Relaxed structures: Zr2AgAuZn2

Hydrostatic pressure was applied to Zr2AgAuZn2. The atoms and the lattice relaxed at each pressure.

Zr2AgAuZn2 (P-6m2), relaxed in PBEsol (our DFT code):
{"group": "P-6m2", "cell": {"a": 4.519, "c": 5.838}, "sites": [["Ag", "1b", 0, 0, 0.5], ["Au", "1a", 0, 0, 0], ["Zn", "1c", "1/3", "2/3", 0], ["Zn", "1d", "1/3", "2/3", 0.5], ["Zr", "2i", "2/3", "1/3", 0.2476]]}

Zr2AgAuZn2 (P-6m2), relaxed in SOGGA (VASP):
{"group": "P-6m2", "cell": {"a": 4.507, "c": 5.811}, "sites": [["Ag", "1b", 0, 0, 0.5], ["Au", "1a", 0, 0, 0], ["Zn", "1c", "1/3", "2/3", 0], ["Zn", "1d", "1/3", "2/3", 0.5], ["Zr", "2i", "2/3", "1/3", 0.2475]]}

Zr2AgAuZn2 (P-6m2), relaxed in HSE06 (our DFT code):
{"group": "P-6m2", "cell": {"a": 4.588, "c": 5.87}, "sites": [["Ag", "1b", 0, 0, 0.5], ["Au", "1a", 0, 0, 0], ["Zn", "1c", "1/3", "2/3", 0], ["Zn", "1d", "1/3", "2/3", 0.5], ["Zr", "2i", "2/3", "1/3", 0.2475]]}

Zr2AgAuZn2 (P-6m2), relaxed in HISS (our DFT code):
{"group": "P-6m2", "cell": {"a": 4.57, "c": 5.916}, "sites": [["Ag", "1b", 0, 0, 0.5], ["Au", "1a", 0, 0, 0], ["Zn", "1c", "1/3", "2/3", 0], ["Zn", "1d", "1/3", "2/3", 0.5], ["Zr", "2i", "2/3", "1/3", 0.2469]]}

Zr2AgAuZn2 (P-6m2), at 2.5 GPa, relaxed in r2SCAN (our DFT code):
{"group": "P-6m2", "cell": {"a": 4.526, "c": 5.868}, "sites": [["Ag", "1b", 0, 0, 0.5], ["Au", "1a", 0, 0, 0], ["Zn", "1c", "1/3", "2/3", 0], ["Zn", "1d", "1/3", "2/3", 0.5], ["Zr", "2i", "2/3", "1/3", 0.2474]]}

Zr2AgAuZn2 (P-6m2), at 2.5 GPa, relaxed in PBEsol (our DFT code):
{"group": "P-6m2", "cell": {"a": 4.497, "c": 5.785}, "sites": [["Ag", "1b", 0, 0, 0.5], ["Au", "1a", 0, 0, 0], ["Zn", "1c", "1/3", "2/3", 0], ["Zn", "1d", "1/3", "2/3", 0.5], ["Zr", "2i", "2/3", "1/3", 0.2478]]}

Zr2AgAuZn2 (P-6m2), at 2.5 GPa, relaxed in SOGGA (VASP):
{"group": "P-6m2", "cell": {"a": 4.486, "c": 5.759}, "sites": [["Ag", "1b", 0, 0, 0.5], ["Au", "1a", 0, 0, 0], ["Zn", "1c", "1/3", "2/3", 0], ["Zn", "1d", "1/3", "2/3", 0.5], ["Zr", "2i", "2/3", "1/3", 0.2477]]}

Zr2AgAuZn2 (P-6m2), at 2.5 GPa, relaxed in HSE06 (our DFT code):
{"group": "P-6m2", "cell": {"a": 4.561, "c": 5.813}, "sites": [["Ag", "1b", 0, 0, 0.5], ["Au", "1a", 0, 0, 0], ["Zn", "1c", "1/3", "2/3", 0], ["Zn", "1d", "1/3", "2/3", 0.5], ["Zr", "2i", "2/3", "1/3", 0.2477]]}

Zr2AgAuZn2 (P-6m2), at 2.5 GPa, relaxed in HISS (our DFT code):
{"group": "P-6m2", "cell": {"a": 4.547, "c": 5.853}, "sites": [["Ag", "1b", 0, 0, 0.5], ["Au", "1a", 0, 0, 0], ["Zn", "1c", "1/3", "2/3", 0], ["Zn", "1d", "1/3", "2/3", 0.5], ["Zr", "2i", "2/3", "1/3", 0.2473]]}

Zr2AgAuZn2 (P-6m2), at 5 GPa, relaxed in r2SCAN (our DFT code):
{"group": "P-6m2", "cell": {"a": 4.504, "c": 5.819}, "sites": [["Ag", "1b", 0, 0, 0.5], ["Au", "1a", 0, 0, 0], ["Zn", "1c", "1/3", "2/3", 0], ["Zn", "1d", "1/3", "2/3", 0.5], ["Zr", "2i", "2/3", "1/3", 0.2476]]}

Zr2AgAuZn2 (P-6m2), at 5 GPa, relaxed in PBEsol (our DFT code):
{"group": "P-6m2", "cell": {"a": 4.477, "c": 5.735}, "sites": [["Ag", "1b", 0, 0, 0.5], ["Au", "1a", 0, 0, 0], ["Zn", "1c", "1/3", "2/3", 0], ["Zn", "1d", "1/3", "2/3", 0.5], ["Zr", "2i", "2/3", "1/3", 0.2479]]}

Zr2AgAuZn2 (P-6m2), at 5 GPa, relaxed in SOGGA (VASP):
{"group": "P-6m2", "cell": {"a": 4.466, "c": 5.71}, "sites": [["Ag", "1b", 0, 0, 0.5], ["Au", "1a", 0, 0, 0], ["Zn", "1c", "1/3", "2/3", 0], ["Zn", "1d", "1/3", "2/3", 0.5], ["Zr", "2i", "2/3", "1/3", 0.2479]]}

Zr2AgAuZn2 (P-6m2), at 5 GPa, relaxed in HSE06 (our DFT code):
{"group": "P-6m2", "cell": {"a": 4.537, "c": 5.761}, "sites": [["Ag", "1b", 0, 0, 0.5], ["Au", "1a", 0, 0, 0], ["Zn", "1c", "1/3", "2/3", 0], ["Zn", "1d", "1/3", "2/3", 0.5], ["Zr", "2i", "2/3", "1/3", 0.2478]]}

Zr2AgAuZn2 (P-6m2), at 5 GPa, relaxed in HISS (our DFT code):
{"group": "P-6m2", "cell": {"a": 4.525, "c": 5.795}, "sites": [["Ag", "1b", 0, 0, 0.5], ["Au", "1a", 0, 0, 0], ["Zn", "1c", "1/3", "2/3", 0], ["Zn", "1d", "1/3", "2/3", 0.5], ["Zr", "2i", "2/3", "1/3", 0.2475]]}

Zr2AgAuZn2 (P-6m2), at 7.5 GPa, relaxed in r2SCAN (our DFT code):
{"group": "P-6m2", "cell": {"a": 4.485, "c": 5.771}, "sites": [["Ag", "1b", 0, 0, 0.5], ["Au", "1a", 0, 0, 0], ["Zn", "1c", "1/3", "2/3", 0], ["Zn", "1d", "1/3", "2/3", 0.5], ["Zr", "2i", "2/3", "1/3", 0.2477]]}

Zr2AgAuZn2 (P-6m2), at 7.5 GPa, relaxed in PBEsol (our DFT code):
{"group": "P-6m2", "cell": {"a": 4.458, "c": 5.69}, "sites": [["Ag", "1b", 0, 0, 0.5], ["Au", "1a", 0, 0, 0], ["Zn", "1c", "1/3", "2/3", 0], ["Zn", "1d", "1/3", "2/3", 0.5], ["Zr", "2i", "2/3", "1/3", 0.2481]]}

Zr2AgAuZn2 (P-6m2), at 7.5 GPa, relaxed in SOGGA (VASP):
{"group": "P-6m2", "cell": {"a": 4.448, "c": 5.667}, "sites": [["Ag", "1b", 0, 0, 0.5], ["Au", "1a", 0, 0, 0], ["Zn", "1c", "1/3", "2/3", 0], ["Zn", "1d", "1/3", "2/3", 0.5], ["Zr", "2i", "2/3", "1/3", 0.248]]}

Zr2AgAuZn2 (P-6m2), at 7.5 GPa, relaxed in HSE06 (our DFT code):
{"group": "P-6m2", "cell": {"a": 4.515, "c": 5.713}, "sites": [["Ag", "1b", 0, 0, 0.5], ["Au", "1a", 0, 0, 0], ["Zn", "1c", "1/3", "2/3", 0], ["Zn", "1d", "1/3", "2/3", 0.5], ["Zr", "2i", "2/3", "1/3", 0.2479]]}

Zr2AgAuZn2 (P-6m2), at 7.5 GPa, relaxed in HISS (our DFT code):
{"group": "P-6m2", "cell": {"a": 4.504, "c": 5.745}, "sites": [["Ag", "1b", 0, 0, 0.5], ["Au", "1a", 0, 0, 0], ["Zn", "1c", "1/3", "2/3", 0], ["Zn", "1d", "1/3", "2/3", 0.5], ["Zr", "2i", "2/3", "1/3", 0.2477]]}
